Relaxed structures: ZrRuSi2

Films of ZrRuSi2 with (010) faces were cut to different thicknesses. Each has the bulk's composition, and bare surfaces. Indices refer to the conventional cell of the ordered crystal (Pmc21). The in-plane lattice was held at the bulk's, and all atoms relaxed.

The (010) surface of ZrRuSi2 (Pmc21), 7.1 Å film, relaxed in PBEsol (VASP):
8
Lattice="5.8156 0 0 0 3.0315 0 0 0 19.2196" pbc="T T F"
Zr 5.802 1.516 6.613
Si 3.926 0 7.717
Si 1.855 1.516 8.44
Ru 0.048 0 9.249
Ru 2.956 0 9.971
Si 4.763 1.516 10.779
Si 1.018 0 11.502
Zr 2.894 1.516 12.607

The (010) surface of ZrRuSi2 (Pmc21), 14.1 Å film, relaxed in PBEsol (VASP):
16
Lattice="5.8156 0 0 0 3.0315 0 0 0 26.2742" pbc="T T F"
Zr 5.791 1.516 6.622
Si 3.888 0 7.713
Si 1.869 1.516 8.465
Ru 0.039 0 9.178
Ru 2.962 0 10.02
Si 4.794 1.516 10.781
Si 0.999 0 11.426
Zr 2.921 1.516 12.722
Zr 0.013 1.516 13.552
Si 3.907 0 14.848
Si 1.886 1.516 15.493
Ru 0.054 0 16.254
Ru 2.947 0 17.097
Si 4.776 1.516 17.809
Si 0.98 0 18.561
Zr 2.883 1.516 19.652

The (010) surface of ZrRuSi2 (Pmc21), 21.2 Å film, relaxed in PBEsol (VASP):
24
Lattice="5.8156 0 0 0 3.0315 0 0 0 33.3288" pbc="T T F"
Zr 5.787 1.516 6.623
Si 3.883 0 7.71
Si 1.863 1.516 8.466
Ru 0.035 0 9.179
Ru 2.959 0 10.018
Si 4.788 1.516 10.784
Si 1 0 11.423
Zr 2.912 1.516 12.721
Zr 0.008 1.516 13.552
Si 3.897 0 14.851
Si 1.892 1.516 15.509
Ru 0.054 0 16.201
Ru 2.962 0 17.128
Si 4.8 1.516 17.82
Si 0.989 0 18.478
Zr 2.915 1.516 19.776
Zr 0.004 1.516 20.608
Si 3.908 0 21.905
Si 1.881 1.516 22.545
Ru 0.051 0 23.311
Ru 2.942 0 24.15
Si 4.771 1.516 24.862
Si 0.975 0 25.619
Zr 2.879 1.516 26.706
